Relaxed structures: RuWO5

In RuWO5, every Ru atom was replaced by Mo or Ir. Each began in the structure of RuWO5, and the atoms and the lattice relaxed within its symmetry.

RuWO5 (I4mm), spin-polarized, relaxed in r2SCAN (our DFT code) (doubtful):
{"group": "I4mm", "cell": {"a": 5.23, "c": 8.669}, "sites": [["O", "2a", 0, 0, 0.9971], ["O", "8c", 0.2444, 0.2444, 0.2547], ["Ru", "2a", 0, 0, 0.7804], ["W", "2a", 0, 0, 0.2038]]}

RuWO5 (I4mm), spin-polarized, relaxed in OFR2 (VASP):
{"group": "I4mm", "cell": {"a": 5.234, "c": 8.656}, "sites": [["O", "2a", 0, 0, 0.9957], ["O", "8c", 0.2456, 0.2456, 0.2555], ["Ru", "2a", 0, 0, 0.7784], ["W", "2a", 0, 0, 0.2039]]}

RuWO5 (I4mm), spin-polarized, relaxed in HSE06 (our DFT code) (doubtful):
{"group": "I4mm", "cell": {"a": 5.21, "c": 8.659}, "sites": [["O", "2a", 0, 0, 0.9974], ["O", "8c", 0.2443, 0.2443, 0.2541], ["Ru", "2a", 0, 0, 0.7822], ["W", "2a", 0, 0, 0.2039]]}

RuWO5 (I4mm), spin-polarized, relaxed in LDA (SIESTA) (doubtful):
{"group": "I4mm", "cell": {"a": 5.194, "c": 8.577}, "sites": [["O", "2a", 0, 0, 0.996], ["O", "8c", 0.2462, 0.2462, 0.2552], ["Ru", "2a", 0, 0, 0.7787], ["W", "2a", 0, 0, 0.2047]]}

MoWO5 (I4mm), unstable to distortion according to a learned potential, relaxed in r2SCAN (our DFT code):
{"group": "I4mm", "cell": {"a": 5.219, "c": 9.042}, "sites": [["Mo", "2a", 0, 0, 0.794], ["O", "2a", 0, 0, 0], ["O", "8c", 0.2478, 0.2478, 0.251], ["W", "2a", 0, 0, 0.202]]}

MoWO5 (I4mm), unstable to distortion according to a learned potential, relaxed in HSE06 (our DFT code):
{"group": "I4mm", "cell": {"a": 5.198, "c": 8.986}, "sites": [["Mo", "2a", 0, 0, 0.7935], ["O", "2a", 0, 0, 0.9999], ["O", "8c", 0.2482, 0.2482, 0.251], ["W", "2a", 0, 0, 0.2026]]}

IrWO5 (I4mm), spin-polarized, relaxed in PBEsol (our DFT code) (doubtful):
{"group": "I4mm", "cell": {"a": 5.234, "c": 8.931}, "sites": [["Ir", "2a", 0, 0, 0.7694], ["O", "2a", 0, 0, 0.0087], ["O", "8c", 0.246, 0.246, 0.254], ["W", "2a", 0, 0, 0.2059]]}

IrWO5 (I4mm), spin-polarized, relaxed in r2SCAN (our DFT code):
{"group": "I4mm", "cell": {"a": 5.245, "c": 8.934}, "sites": [["Ir", "2a", 0, 0, 0.7689], ["O", "2a", 0, 0, 0.0093], ["O", "8c", 0.2452, 0.2452, 0.254], ["W", "2a", 0, 0, 0.2056]]}

IrWO5 (I4mm), spin-polarized, relaxed in OFR2 (VASP):
{"group": "I4mm", "cell": {"a": 5.264, "c": 8.943}, "sites": [["Ir", "2a", 0, 0, 0.7689], ["O", "2a", 0, 0, 0.0076], ["O", "8c", 0.2454, 0.2454, 0.2544], ["W", "2a", 0, 0, 0.2059]]}

IrWO5 (I4mm), spin-polarized, relaxed in HSE06 (our DFT code) (doubtful):
{"group": "I4mm", "cell": {"a": 5.229, "c": 8.975}, "sites": [["Ir", "2a", 0, 0, 0.7717], ["O", "2a", 0, 0, 0.0105], ["O", "8c", 0.2451, 0.2451, 0.2532], ["W", "2a", 0, 0, 0.2051]]}

IrWO5 (I4mm), spin-polarized, relaxed in LDA (SIESTA) (doubtful):
{"group": "I4mm", "cell": {"a": 5.218, "c": 8.497}, "sites": [["Ir", "2a", 0, 0, 0.7732], ["O", "2a", 0, 0, 0.998], ["O", "8c", 0.2458, 0.2458, 0.2551], ["W", "2a", 0, 0, 0.2083]]}
